PbSi3C2Ge2 (Pm)

PbSi3C2Ge2 was modelled from SnSi3C2Ge2 (Pm; itself made from SiC by substitution) by replacing Sn by Pb.

Method
The DFT code relaxed the cell in PBE, with the DFT code's soft PAW datasets, plane waves to 420 eV, Gaussian smearing of 0.1 eV. A copy was also relaxed with the machine-learned potential PET-OMat-S.

Computing times, on virtual CPUs of a shared Intel Xeon (Granite Rapids) server
Method | k-points | One run
PBE | 5×13×8 | 3.2 min on 1 CPU
r2SCAN | 5×13×8 | 3.4 min on 1 CPU
PET-OMat-S | n/a | under 1 s on 1 CPU
One run is the wall time to compute the 8-atom cell from scratch, at fixed geometry with those k-points, plus any analysis of its bands, orbitals and charges, which differs between methods.

A machine-learned potential finds that this structure, once disturbed, distorts and gains at least 23 meV per atom. The density of states is a broadened average over interpolated bands, and can be 20% or more from the value at the Fermi level itself. The formation energy's elemental references include diamond-cubic C.

Structure
The crystal is monoclinic, Pm (No. 6), with a = 5.352 Å, b = 3.096 Å, c = 8.356 Å, β = 100.7°. Its sites are C 1b (0.472, 1/2, 0.495), 1a (0.960, 0, 0.463); Si 1b (0.775, 1/2, 0.407), 1a (0.285, 0, 0.420), 1b (0.535, 1/2, 0.732); Ge 1a (0.271, 0, 0.121), 1b (0.667, 1/2, 0.092); Pb 1a (0.035, 0, 0.769).

Properties
Formation energy (eV/atom): PBE gives 0.263, PET-OMat-S gives 0.269
Volume per atom (Å³): PBE gives 17.01, PET-OMat-S gives 17.02
Bulk modulus (GPa): PET-OMat-S gives 66
Density of states at E_F (states/eV per atom): PBE gives 0.30

It has no band gap in PBE. The tight-binding model GFN1-xTB has no result, as it failed a test of convergence.

Stability
At 0 K, PET-OMat-S finds it unstable, with imaginary vibration in a supercell of 64 atoms (down to 182i cm⁻¹). In PBE it is unstable against its elements.